Computed properties of La4Se3SO4 (Cm)

This crystal was modelled from LaSO (Cmce) by replacing 75% of the S by Se in an ordered pattern.

We optimised the atoms and lattice with plane-wave PBEsol in VASP, keeping the symmetry. We then ran the hybrid HSE06@PBE (GPAW) and r2SCAN (VASP) on the result. For comparison we relaxed it with the machine-learned potential SevenNet-l3i5.

Computing times, on virtual CPUs of a shared Intel Xeon server
Method | k-points | One run
PBEsol (VASP) | 5×5×5 | not given
r2SCAN (VASP) | 5×5×5 | not given
HSE06@PBE (GPAW) | 3×3×3 | 6.6 min on 8 CPUs
SevenNet-l3i5 | n/a | under 1 s on 1 CPU
One run is the wall time to compute the 12-atom cell from scratch, at fixed geometry with those k-points, plus any analysis of its bands, orbitals and charges, which differs between methods.

The formation energy's elemental references include the S8 molecule.

data_La4Se3SO4
_symmetry_space_group_name_H-M 'Cm'
_symmetry_Int_Tables_number 8
_cell_length_a 5.966
_cell_length_b 13.433
_cell_length_c 5.961
_cell_angle_alpha 90
_cell_angle_beta 90.05
_cell_angle_gamma 90
loop_
_atom_site_label
_atom_site_fract_x
_atom_site_fract_y
_atom_site_fract_z
O1 0.2523 0.2499 0.2469
O2 0.2421 0.2506 0.7475
Se1 0.3582 0 0.6424
Se2 0.6448 0 0.3609
Se3 0.8755 0 0.8727
S1 0.1424 0 0.146
La1 0.4948 0.1645 0.9983
La2 0.0004 0.1647 0.4963

La has 4 O at 2.37 to 2.43 Å.

At 0 K, SevenNet-l3i5 finds no imaginary vibration in a supercell of 24 atoms. Its PBEsol energy of mixing from LaSO and LaSeO in the Cmce structure is +4 meV/atom.

Property | Method and value
Band gap (eV) | PBEsol gives 0.58, HSE06@PBE gives 1.41, r2SCAN gives 0.93
Formation energy (eV/atom) | PBEsol gives −2.675, SevenNet-l3i5 gives −2.634
Volume per atom (Å³) | PBEsol gives 19.91, SevenNet-l3i5 gives 20.68
Bulk modulus (GPa) | SevenNet-l3i5 gives 77

In PBEsol the gap is indirect; the valence edge is mainly Se p and S p; the conduction edge is mainly Se p.